Relaxed structures: NiCl2

In NiCl2, every Ni atom was replaced by Mg, Mn or Fe. Each began in the structure of NiCl2, and the atoms and the lattice relaxed within its symmetry.

NiCl2 (R-3m), spin-polarized, relaxed in rev-vdW-DF2 (VASP):
{"group": "R-3m", "cell": {"a": 3.45, "c": 17.007}, "sites": [["Cl", "6c", 0, 0, 0.2563], ["Ni", "3a", 0, 0, 0]]}

NiCl2 (R-3m), spin-polarized, relaxed in LDA (CP2K):
{"group": "R-3m", "cell": {"a": 3.367, "c": 16.528}, "sites": [["Cl", "6c", 0, 0, 0.256], ["Ni", "3a", 0, 0, 0]]}

MgCl2 (R-3m), relaxed in rev-vdW-DF2 (VASP):
{"group": "R-3m", "cell": {"a": 3.631, "c": 17.455}, "sites": [["Cl", "6c", 0, 0, 0.2546], ["Mg", "3a", 0, 0, 0]]}

MgCl2 (R-3m), relaxed in LDA (CP2K):
{"group": "R-3m", "cell": {"a": 3.631, "c": 16.492}, "sites": [["Cl", "6c", 0, 0, 0.2506], ["Mg", "3a", 0, 0, 0]]}

MnCl2 (R-3m), spin-polarized, not the ground state, relaxed in rev-vdW-DF2 (VASP):
{"group": "R-3m", "cell": {"a": 3.661, "c": 17.386}, "sites": [["Cl", "6c", 0, 0, 0.2533], ["Mn", "3a", 0, 0, 0]]}

MnCl2 (R-3m), spin-polarized, not the ground state, relaxed in LDA (CP2K):
{"group": "R-3m", "cell": {"a": 3.581, "c": 16.787}, "sites": [["Cl", "6c", 0, 0, 0.2522], ["Mn", "3a", 0, 0, 0]]}

FeCl2 (R-3m), spin-polarized, relaxed in rev-vdW-DF2 (VASP):
{"group": "R-3m", "cell": {"a": 3.472, "c": 17.579}, "sites": [["Cl", "6c", 0, 0, 0.2532], ["Fe", "3a", 0, 0, 0]]}

FeCl2 (R-3m), spin-polarized, relaxed in r2SCAN+rVV10 (VASP):
{"group": "R-3m", "cell": {"a": 3.498, "c": 17.469}, "sites": [["Cl", "6c", 0, 0, 0.2539], ["Fe", "3a", 0, 0, 0]]}

FeCl2 (R-3m), spin-polarized, relaxed in LDA (CP2K):
{"group": "R-3m", "cell": {"a": 3.368, "c": 17.172}, "sites": [["Cl", "6c", 0, 0, 0.2521], ["Fe", "3a", 0, 0, 0]]}

MnCl2 (R-3m), held on the lattice of NiCl2, spin-polarized, relaxed in rev-vdW-DF2 (VASP):
{"group": "R-3m", "cell": {"a": 3.45, "c": 17.005}, "sites": [["Cl", "6c", 0, 0, 0.2473], ["Mn", "3a", 0, 0, 0]]}

MnCl2 (R-3m), held on the lattice of NiCl2, spin-polarized, relaxed in LDA (CP2K):
{"group": "R-3m", "cell": {"a": 3.367, "c": 16.528}, "sites": [["Cl", "6c", 0, 0, 0.2461], ["Mn", "3a", 0, 0, 0]]}
